MnFe6Ni (Pmm2)

The starting structure is that of Fe (Im-3m), with 1/8 of the Fe replaced by Ni and 1/8 of the Fe replaced by Mn in one ordered arrangement.

VASP relaxed the cell in r2SCAN, with PBE PAW potentials (Mn_pv, Fe, Ni), a 500 eV cutoff, Gaussian smearing of 0.1 eV. That geometry also served for BEEF-vdW (VASP). A copy was also relaxed with PBEsol (VASP) and the machine-learned potential PET-OMat-S.

Computing times, on virtual CPUs of a shared AMD EPYC server
Method | k-points | One run
r2SCAN (VASP) | 13×9×5 | not given
r2SCAN (GPAW) | 13×9×5 | 22 min on 8 CPUs
PBEsol (VASP) | 13×9×5 | not given
BEEF-vdW (VASP) | 13×9×5 | not given
PET-OMat-S | n/a | under 1 s on 1 CPU
PBEsol+DMFT (w2dynamics) | 12×8×4 | not given
One run is the wall time to compute the 8-atom cell from scratch, at fixed geometry with those k-points, plus any analysis of its bands, orbitals and charges, which differs between methods. DMFT's k-points and times are for primitive cells, which can have fewer atoms, and one run covers its bands and all the iterations of its loop.

r2SCAN tends to overstate a metal's moments. The formation energy's elemental references include antiferromagnetic fcc Mn. BEEF-vdW is a GGA with nonlocal correlation for dispersion forces, fitted with surface chemistry in mind. The density of states is a broadened average over interpolated bands, and can be 20% or more from the value at the Fermi level itself. The spins were started parallel, and another order may lie lower.

Orthorhombic, Pmm2 (No. 25), with a = 2.858 Å, b = 4.106 Å, c = 8.114 Å
Mn 1b (0, 1/2, 0.747)
Fe 1a (0, 0, 0.999), 1c (1/2, 0, 0.250), 1a (0, 0, 0.501), 1c (1/2, 0, 0.750), 1d (1/2, 1/2, 0.006), 1b (0, 1/2, 0.252)
Ni 1d (1/2, 1/2, 0.496)

Formation energy (eV/atom): r2SCAN gives 0.001, PBEsol gives 0.062, PET-OMat-S gives 0.034
Spin moment per atom (μB): r2SCAN gives 2.57, PBEsol gives 1.93, BEEF-vdW gives 2.30
Volume per atom (Å³): r2SCAN gives 11.90, PBEsol gives 10.88, PET-OMat-S gives 11.45
Bulk modulus (GPa): PET-OMat-S gives 128
Density of states at E_F (states/eV per atom): r2SCAN gives 0.66, PBEsol gives 1.30, BEEF-vdW gives 1.03

It has no band gap in r2SCAN, and the states at the Fermi level are mainly Fe d. The force field MEAM disagrees on the bulk modulus, giving 168 GPa. Dynamical mean-field theory (PBEsol+DMFT in w2dynamics; U = 6.6 eV and J = 0.82 eV on Fe d; U = 6 eV and J = 0.76 eV on Mn d; U = 8.5 eV and J = 0.93 eV on Ni d) describes the paramagnet at 600 K. Such results depend on U and J. The paramagnet is a bad metal, in which d electrons of Mn and Fe scatter too strongly to form quasiparticles, so it has no mass enhancement. It has unscreened d moments of up to 3.2 μB.

At 0 K, PET-OMat-S finds no imaginary vibration in a supercell of 64 atoms.